Computed properties of Ba2In2AgAuSe2Te4 (Amm2)

Ba2In2AgAuSe2Te4 was built from SrYAuSeTe2 (Cmcm) by replacing 50% of the Au by Ag in an ordered pattern, then replacing Sr by Ba, then replacing Y by In.

Method
Structure relaxed by PBEsol in our DFT code. Also run on that structure: r2SCAN (VASP). Relaxed separately: the machine-learned potential PET-OMAD-S.

Computing times, on virtual CPUs of a shared AMD EPYC server
Method | k-points | One run
PBEsol (our DFT code) | 8×8×3 | 2.8 min on 1 CPU
r2SCAN (VASP) | 8×8×3 | not given
PET-OMAD-S | n/a | under 1 s on 1 CPU
One run is the wall time to compute the 12-atom cell from scratch, at fixed geometry with those k-points, plus any analysis of its bands, orbitals and charges, which differs between methods.

A machine-learned potential finds that this structure, once disturbed, distorts and gains at least 24 meV per atom. The density of states is a broadened average over interpolated bands, and can be 20% or more from the value at the Fermi level itself.

Properties
Method | Formation energy (eV/atom) | Volume per atom (Å³) | Density of states within 0.4 eV of E_F (states/eV per atom)
PBEsol | −0.744 | 28.34 | 0.23
PET-OMAD-S | −0.730 | 28.38 | n/a
r2SCAN | n/a | n/a | 0.16

It has no band gap in PBEsol, and the states at the Fermi level are mainly Te p and In s.

Stability
At 0 K, PBEsol finds a vibration that is very soft or unstable.

Structure
The crystal is orthorhombic (Amm2). Its primitive cell in POSCAR format:
Ba2In2AgAuSe2Te4
1.0
2.2078 -6.6811 0
2.2078 6.6811 0
0 0 11.5281
Se Ba In Te Ag Au
2 2 2 4 1 1
Direct
0.0632 0.9368 0.25
0.9434 0.0566 0.75
0.7394 0.2606 0.25
0.2636 0.7364 0.75
0.9969 0.0031 0.0037
0.9969 0.0031 0.4963
0.6432 0.3568 0.5378
0.3492 0.6508 0.4592
0.3492 0.6508 0.0408
0.6432 0.3568 0.9622
0.4554 0.5446 0.25
0.5563 0.4437 0.75